Relaxed structures: TaIr2

The outermost plane of Ir on both faces of a (010) film of TaIr2 was replaced by Co, Rh or Au. The film has 12 atoms in its cell. They relaxed, at the in-plane lattice that an earlier step gave it.

A (010) film of TaIr2, about 12 Å thick, relaxed in PBEsol (VASP):
12
Lattice="3.8545 0 0 0 3.9101 0 0 0 22.9633" pbc="T T F"
Ta 0 0 6.575
Ir 1.927 1.955 6.599
Ir 1.927 0 8.483
Ir 0 1.955 8.494
Ta 0 0 10.371
Ir 1.927 1.955 10.481
Ir 1.927 0 12.482
Ta 0 1.955 12.592
Ir 0 0 14.469
Ir 1.927 1.955 14.48
Ir 1.927 0 16.364
Ta 0 1.955 16.388

A (010) film of TaIr2, about 12 Å thick, with Co for the outermost Ir, spin-polarized, relaxed in PBEsol (VASP):
12
Lattice="3.8545 0 0 0 3.9101 0 0 0 22.8137" pbc="T T F"
Ta 0 0 6.591
Co 1.927 1.955 6.703
Ir 1.927 0 8.388
Ir 0 1.955 8.405
Ta 0 0 10.301
Ir 1.927 1.955 10.407
Ir 1.927 0 12.406
Ta 0 1.955 12.513
Ir 0 0 14.408
Ir 1.927 1.955 14.425
Co 1.927 0 16.111
Ta 0 1.955 16.223

A (010) film of TaIr2, about 12 Å thick, with Rh for the outermost Ir, relaxed in PBEsol (VASP):
12
Lattice="3.8545 0 0 0 3.9101 0 0 0 22.8137" pbc="T T F"
Rh 1.927 1.955 6.506
Ta 0 0 6.576
Ir 1.927 0 8.404
Ir 0 1.955 8.414
Ta 0 0 10.299
Ir 1.927 1.955 10.407
Ir 1.927 0 12.407
Ta 0 1.955 12.515
Ir 0 0 14.4
Ir 1.927 1.955 14.41
Ta 0 1.955 16.238
Rh 1.927 0 16.308

A (010) film of TaIr2, about 12 Å thick, with Au for the outermost Ir, relaxed in PBEsol (VASP):
12
Lattice="3.8545 0 0 0 3.9101 0 0 0 22.8137" pbc="T T F"
Au 1.927 1.955 6.408
Ta 0 0 6.556
Ir 1.927 0 8.407
Ir 0 1.955 8.439
Ta 0 0 10.315
Ir 1.927 1.955 10.382
Ir 1.927 0 12.432
Ta 0 1.955 12.499
Ir 0 0 14.375
Ir 1.927 1.955 14.406
Ta 0 1.955 16.258
Au 1.927 0 16.405
